Computed properties of HfZrGe4 (C2/m)

HfZrGe4 was derived from HfGe2 (Cmcm) by making a 2 + 2 superlattice of Hf and Zr (001) planes.

Method
r2SCAN: meta-GGA DFT (VASP), gave the structure
PBEsol: plane-wave DFT (GPAW), relaxed for itself
PET-MAD-S 1.6: machine-learned potential, relaxed for itself

Computing times, on virtual CPUs of a shared Intel Xeon server
Method | k-points | One run
r2SCAN (VASP) | 8×4×8 | not given
r2SCAN (GPAW) | 8×4×8 | 14 min on 8 CPUs
PBEsol (GPAW) | 8×4×8 | 3.9 min on 8 CPUs
PET-MAD-S 1.6 | n/a | under 1 s on 1 CPU
One run is the wall time to compute the 12-atom cell from scratch, at fixed geometry with those k-points, plus any analysis of its bands, orbitals and charges, which differs between methods.

The density of states is a broadened average over interpolated bands, and can be 20% or more from the value at the Fermi level itself. The k-mesh alone can make changes of about 3% in the density of states, so its trend here is hardly resolved.

Structure
The crystal is monoclinic (C2/m). Its primitive cell in extended XYZ format, in Å:
12
Lattice="-0.9448 3.6756 0 -0.0009 -0.0002 7.5241 6.8433 3.7182 -0.0009" pbc="T T T"
Ge 0.382 2.057 0.928
Ge 0.384 2.058 4.715
Ge 5.516 5.336 2.833
Ge 5.513 5.336 6.571
Ge 2.71 4.615 0.936
Ge 2.72 4.618 4.706
Ge 3.188 2.779 2.825
Ge 3.177 2.776 6.579
Zr 5.292 3.319 0.939
Zr 0.606 4.074 2.822
Hf 5.284 3.317 4.703
Hf 0.613 4.076 6.583

Stability
At 0 K, PET-MAD-S 1.6 finds no imaginary vibration in a supercell of 24 atoms.

Properties
Formation energy (eV/atom): r2SCAN gives −0.557, PBEsol gives −0.639, PET-MAD-S 1.6 gives −0.554
Volume per atom (Å³): r2SCAN gives 17.97, PBEsol gives 17.61, PET-MAD-S 1.6 gives 18.01
Bulk modulus (GPa): PET-MAD-S 1.6 gives 103
Density of states within 0.4 eV of E_F (states/eV per atom): r2SCAN gives 0.29, PBEsol gives 0.30

It has no band gap in r2SCAN, and the states at the Fermi level are mainly Ge p, Zr d and Hf d.